Relaxed structures: Mg2Pd2In3

Films of Mg2Pd2In3 with (100) faces were cut to different thicknesses. Each has the bulk's composition, and bare surfaces. Indices refer to the conventional cell of the ordered crystal (C2/m). The in-plane lattice was held at the bulk's, and all atoms relaxed.

Mg2Pd2In3 (C2/m), relaxed in PBEsol:
{"group": "C2/m", "cell": {"a": 9.683, "b": 4.325, "c": 7.079, "beta": 109.43}, "sites": [["In", "2a", 0, 0, 0], ["In", "4i", 0.1334, 0, 0.4561], ["Mg", "4i", 0.1588, 0.5, 0.8109], ["Pd", "4i", 0.1348, 0.5, 0.1953]]}

The (100) surface of Mg2Pd2In3 (C2/m), 4.6 Å film, relaxed in r2SCAN:
7
Lattice="7.1079 0 0 0 4.3545 0 0 0 15.9012" pbc="T T F"
In 4.318 2.177 6.482
Mg 6.301 0 6.828
Pd 2.767 0 6.892
In 1.623 2.177 7.951
Pd 0.48 0 9.009
Mg 4.053 0 9.073
In 6.036 2.177 9.419

The (100) surface of Mg2Pd2In3 (C2/m), 4.6 Å film, relaxed in PBEsol:
7
Lattice="7.0798 0 0 0 4.3248 0 0 0 15.9012" pbc="T T F"
In 4.317 2.162 6.519
Pd 2.706 0 6.849
Mg 6.377 0 6.828
In 1.617 2.162 7.951
Pd 0.528 0 9.052
Mg 3.937 0 9.073
In 5.997 2.162 9.382

The (100) surface of Mg2Pd2In3 (C2/m), 9.1 Å film, relaxed in r2SCAN:
14
Lattice="7.1079 0 0 0 4.3545 0 0 0 20.4709" pbc="T T F"
In 4.296 2.177 6.438
Pd 2.867 0 6.958
Mg 6.084 0 7.049
In 1.502 2.177 7.753
Pd 0.665 0 9.132
In 5.826 2.177 9.148
Mg 3.463 0 9.52
Mg 1.407 2.177 10.951
In 6.152 0 11.322
Pd 4.205 2.177 11.339
In 3.368 0 12.718
Mg 5.894 2.177 13.422
Pd 2.004 2.177 13.513
In 0.574 0 14.033

The (100) surface of Mg2Pd2In3 (C2/m), 9.1 Å film, relaxed in PBEsol:
14
Lattice="7.0798 0 0 0 4.3248 0 0 0 20.4709" pbc="T T F"
In 4.286 2.162 6.481
Pd 2.834 0 6.968
Mg 6.117 0 7.022
In 1.494 2.162 7.758
Pd 0.66 0 9.143
In 5.806 2.162 9.149
Mg 3.453 0 9.521
Mg 1.398 2.162 10.95
In 6.125 0 11.322
Pd 4.191 2.162 11.327
In 3.357 0 12.713
Mg 5.813 2.162 13.449
Pd 2.017 2.162 13.503
In 0.565 0 13.99

The (100) surface of Mg2Pd2In3 (C2/m), 13.7 Å film, relaxed in r2SCAN:
21
Lattice="7.1079 0 0 0 4.3545 0 0 0 25.0405" pbc="T T F"
In 4.39 2.177 6.407
Pd 2.882 0 6.904
Mg 6.243 0 6.979
In 1.575 2.177 7.752
Pd 0.717 0 9.161
In 5.912 2.177 9.16
Mg 3.505 0 9.439
Mg 1.431 2.177 10.993
In 6.089 0 11.298
Pd 4.228 2.177 11.3
In 3.247 0 12.52
In 0.404 0 13.743
Pd 2.266 2.177 13.74
Mg 5.062 2.177 14.047
Mg 2.989 0 15.602
Pd 5.777 0 15.879
In 0.582 2.177 15.881
In 4.918 2.177 17.288
Mg 0.251 0 18.061
Pd 3.611 0 18.137
In 2.104 2.177 18.633

The (100) surface of Mg2Pd2In3 (C2/m), 13.7 Å film, relaxed in PBEsol:
21
Lattice="7.0798 0 0 0 4.3248 0 0 0 25.0405" pbc="T T F"
In 4.37 2.162 6.469
Pd 2.82 0 6.911
Mg 6.308 0 6.934
In 1.566 2.162 7.789
Pd 0.698 0 9.188
In 5.877 2.162 9.157
Mg 3.487 0 9.441
Mg 1.4 2.162 11.022
In 6.057 0 11.309
Pd 4.208 2.162 11.299
In 3.234 0 12.52
In 0.411 0 13.732
Pd 2.26 2.162 13.742
Mg 5.068 2.162 14.018
Mg 2.981 0 15.599
Pd 5.769 0 15.853
In 0.591 2.162 15.883
In 4.902 2.162 17.251
Mg 0.16 0 18.106
Pd 3.648 0 18.129
In 2.098 2.162 18.571
